ZrW2S2Se4 (P-3m1)

ZrW2S2Se4 was modelled from TiSn2S2Se4 (P-3m1; itself made from SnSe2 by substitution) by replacing Ti by Zr, then replacing Sn by W.

How was it computed?
The geometry is from r2SCAN+rVV10 (our DFT code, 500 eV cutoff) under symmetry constraints. Values from rVV10 (our DFT code) and LDA (VASP) follow a separate relaxation.

Computing times, on virtual CPUs of a shared AMD EPYC server
Method | k-points | One run
r2SCAN+rVV10 (our DFT code) | 9×9×2 | 43 s on 1 CPU
r2SCAN+rVV10 (VASP) | 9×9×2 | not given
rVV10 (our DFT code) | 9×9×2 | 27 s on 1 CPU
LDA (VASP) | 9×9×2 | not given
r2SCAN (our DFT code) | 9×9×2 | 32 s on 1 CPU
HISS (our DFT code) | 5×5×1 | 61 s on 1 CPU
One run is the wall time to compute the 9-atom cell from scratch, at fixed geometry with those k-points, plus any analysis of its bands, orbitals and charges, which differs between methods.

A machine-learned potential finds that this structure, once disturbed, distorts and gains at least 86 meV per atom. The formation energy's elemental references include the S8 molecule. The density of states is a broadened average over interpolated bands, and can be 20% or more from the value at the Fermi level itself.

Where are the atoms?
The crystal is trigonal (P-3m1). Its primitive cell in fractional coordinates:
a, b, c = 3.463, 3.463, 18.261 Å; α, β, γ = 90°, 90°, 120°
S 0.6667 0.3333 0.2518
S 0.3333 0.6667 0.7482
Zr 0 0 0
Se 0.3333 0.6667 0.094
Se 0.6667 0.3333 0.5833
Se 0.3333 0.6667 0.4167
Se 0.6667 0.3333 0.906
W 0 0 0.3281
W 0 0 0.6719

What is known of its stability?
At 0 K, r2SCAN+rVV10 finds no imaginary vibration at the zone centre.

What does the calculation predict?
Property | Method and value
Formation energy (eV/atom) | r2SCAN+rVV10 gives −0.755, rVV10 gives −0.629, LDA gives −0.715
Volume per atom (Å³) | r2SCAN+rVV10 gives 21.07, rVV10 gives 21.70, LDA gives 19.38
Bulk modulus (GPa) | rVV10 gives 43
Density of states at E_F (states/eV per atom) | r2SCAN+rVV10 gives 0.32, rVV10 gives 0.38, LDA gives 0.32

It has no band gap in r2SCAN+rVV10, and the states at the Fermi level are mainly W d and Se p.